Crystal record: TaNb2CrN4 (R3m)

The starting structure is that of NbN (Fm-3m), with 1/4 of the Nb replaced by Cr and 1/4 of the Nb replaced by Ta in one ordered arrangement.

Method
VASP relaxed the cell in r2SCAN, with PBE PAW potentials (N, Cr, Nb_sv, Ta_pv), a 520 eV cutoff, Gaussian smearing of 0.1 eV. A copy was also relaxed with PBEsol (VASP).

Computing times, on virtual CPUs of a shared Intel Xeon server
Method | k-points | One run
r2SCAN (VASP) | 13×13×13 | not given
PBEsol (VASP) | 13×13×13 | not given
HSE06 (VASP) | 7×7×7 | not given
PBEsol+DMFT (w2dynamics) | 12×12×12 | 28 min on 8 CPUs
One run is the wall time to compute the 8-atom cell from scratch, at fixed geometry with those k-points, plus any analysis of its bands, orbitals and charges, which differs between methods. DMFT's k-points and times are for primitive cells, which can have fewer atoms, and one run covers its bands and all the iterations of its loop.

A machine-learned potential finds that this structure, once disturbed, distorts and gains at least 22 meV per atom. r2SCAN tends to overstate a metal's moments. The spins were started parallel, and another order may lie lower.

Structure
The crystal is trigonal (R3m). Its primitive cell in JSON:
{"lattice_angstrom": [[-3.0799, 0.0, 0.0], [1.54, -2.6673, 0.0], [1.54, 0.8891, 10.0627]], "species": ["N", "N", "N", "N", "Cr", "Nb", "Nb", "Ta"], "fractional": [[0.996, 0.998, 0.994], [0.509, 0.2545, 0.7636], [0.0006, 0.5003, 0.5009], [0.4954, 0.7477, 0.2431], [0.2486, 0.6243, 0.8729], [0.7524, 0.8762, 0.6285], [0.2487, 0.1244, 0.3731], [0.7493, 0.3746, 0.1239]]}

Properties
Property | Method and value
Formation energy (eV/atom) | r2SCAN gives −1.015, PBEsol gives −1.010
Spin moment per atom (μB) | r2SCAN gives 0.32, PBEsol gives 0.06
Volume per atom (Å³) | r2SCAN gives 10.33, PBEsol gives 10.09

It has no band gap in r2SCAN, and the states at the Fermi level are mainly Nb d and Cr d. BEEF-vdW in the program VASP disagrees on the formation energy, giving −0.743 eV/atom. Dynamical mean-field theory (PBEsol+DMFT in w2dynamics; U = 5.7 eV and J = 0.7 eV on Cr d; U = 3.1 eV and J = 0.48 eV on Nb d; a static U of 6 eV on N p) describes the paramagnet at 600 K. Such results depend on U and J, and some true Mott insulators stay metals. The paramagnet is a bad metal, in which d electrons of Cr scatter too strongly to form quasiparticles, so it has no mass enhancement. It has unscreened d moments of up to 2.5 μB.

Stability
At 0 K, the machine-learned potential PET-OMat-S finds it unstable, with imaginary vibration in a supercell of 32 atoms (down to 145i cm⁻¹).